Relaxed structures: NaPt3B

The amount of Se in NaPt3B was varied, by putting it in place of one B atom in cells of 30 and 20 atoms. In each cell the atoms and the lattice relaxed.

Se substituting for B in NaPt3B (P6/mmm), 16.7% Se, relaxed in r2SCAN:
{"group": "R32", "cell": {"a": 9.797, "c": 16.764}, "sites": [["B", "6c", 0, 0, 0.1644], ["B", "9e", 0, 0.3457, 0.5], ["Na", "9d", 0, 0.6672, 0], ["Na", "9e", 0, 0.6662, 0.5], ["Pt", "18f", 0.0002, 0.1827, 0.5918], ["Pt", "18f", 0.0063, 0.1673, 0.9196], ["Pt", "18f", 0.0066, 0.1674, 0.7505], ["Se", "3b", 0, 0, 0.5]]}

Se substituting for B in NaPt3B (P6/mmm), 16.7% Se, relaxed in PBEsol:
{"group": "R32", "cell": {"a": 9.731, "c": 16.729}, "sites": [["B", "6c", 0, 0, 0.3361], ["B", "9d", 0, 0.3434, 0], ["Na", "9d", 0, 0.6665, 0], ["Na", "9e", 0, 0.6677, 0.5], ["Pt", "18f", 0.0002, 0.1811, 0.907], ["Pt", "18f", 0.0055, 0.167, 0.2509], ["Pt", "18f", 0.0055, 0.1675, 0.4199], ["Se", "3a", 0, 0, 0]]}

Se substituting for B in NaPt3B (P6/mmm), 25% Se, relaxed in r2SCAN:
{"group": "P-6m2", "cell": {"a": 5.645, "c": 11.401}, "sites": [["B", "1c", "1/3", "2/3", 0], ["B", "1d", "1/3", "2/3", 0.5], ["B", "1f", "2/3", "1/3", 0.5], ["Na", "1a", 0, 0, 0], ["Na", "1b", 0, 0, 0.5], ["Na", "2g", 0, 0, 0.2564], ["Pt", "6n", 0.0163, 0.5082, 0.1424], ["Pt", "6n", 0.5001, 0.0003, 0.3773], ["Se", "1e", "2/3", "1/3", 0]]}

Se substituting for B in NaPt3B (P6/mmm), 25% Se, relaxed in PBEsol:
{"group": "P-6m2", "cell": {"a": 5.608, "c": 11.374}, "sites": [["B", "1c", "1/3", "2/3", 0], ["B", "1d", "1/3", "2/3", 0.5], ["B", "1f", "2/3", "1/3", 0.5], ["Na", "1a", 0, 0, 0], ["Na", "1b", 0, 0, 0.5], ["Na", "2g", 0, 0, 0.2564], ["Pt", "6n", 0.0154, 0.5077, 0.1432], ["Pt", "6n", 0.5001, 0.0002, 0.377], ["Se", "1e", "2/3", "1/3", 0]]}
